Relaxed structures: PtCo2PdNi4

A uniaxial stress strained PtCo2PdNi4 along [100]. Positive strain is tensile. Indices refer to the conventional cell of the ordered crystal (Pmmm). On the tetragonal axes of the simpler crystal in which Pt and Pd aren't told apart, [100] is of the type <100>. The atoms and the rest of the lattice relaxed, so that the only stress is the imposed one.

PtCo2PdNi4 (Pmmm), -1% uniaxial strain along [100], spin-polarized, relaxed in PBEsol (VASP):
{"group": "Pmmm", "cell": {"a": 3.551, "b": 3.624, "c": 7.203}, "sites": [["Co", "2s", 0.5, 0, 0.251], ["Ni", "1c", 0, 0, 0.5], ["Ni", "1f", 0.5, 0.5, 0], ["Ni", "2r", 0, 0.5, 0.2491], ["Pd", "1h", 0.5, 0.5, 0.5], ["Pt", "1a", 0, 0, 0]]}

PtCo2PdNi4 (Pmmm), -0.5% uniaxial strain along [100], spin-polarized, relaxed in PBEsol (VASP):
{"group": "Pmmm", "cell": {"a": 3.569, "b": 3.616, "c": 7.191}, "sites": [["Co", "2s", 0.5, 0, 0.2506], ["Ni", "1c", 0, 0, 0.5], ["Ni", "1f", 0.5, 0.5, 0], ["Ni", "2r", 0, 0.5, 0.2496], ["Pd", "1h", 0.5, 0.5, 0.5], ["Pt", "1a", 0, 0, 0]]}

PtCo2PdNi4 (Pmmm), +0.5% uniaxial strain along [100], spin-polarized, relaxed in PBEsol (VASP):
{"group": "Pmmm", "cell": {"a": 3.6, "b": 3.605, "c": 7.168}, "sites": [["Co", "2r", 0, 0.5, 0.2499], ["Ni", "1c", 0, 0, 0.5], ["Ni", "1f", 0.5, 0.5, 0], ["Ni", "2s", 0.5, 0, 0.2504], ["Pd", "1h", 0.5, 0.5, 0.5], ["Pt", "1a", 0, 0, 0]]}

PtCo2PdNi4 (Pmmm), +1% uniaxial strain along [100], spin-polarized, relaxed in PBEsol (VASP):
{"group": "Pmmm", "cell": {"a": 3.592, "b": 3.623, "c": 7.157}, "sites": [["Co", "2r", 0, 0.5, 0.2496], ["Ni", "1c", 0, 0, 0.5], ["Ni", "1f", 0.5, 0.5, 0], ["Ni", "2s", 0.5, 0, 0.2509], ["Pd", "1h", 0.5, 0.5, 0.5], ["Pt", "1a", 0, 0, 0]]}

PtCo2PdNi4 (Pmmm), +1% uniaxial strain along [100], other dimensions held, spin-polarized, relaxed in PBEsol (VASP):
{"group": "Pmmm", "cell": {"a": 3.608, "b": 3.623, "c": 7.179}, "sites": [["Co", "2r", 0, 0.5, 0.2497], ["Ni", "1c", 0, 0, 0.5], ["Ni", "1f", 0.5, 0.5, 0], ["Ni", "2s", 0.5, 0, 0.2505], ["Pd", "1h", 0.5, 0.5, 0.5], ["Pt", "1a", 0, 0, 0]]}
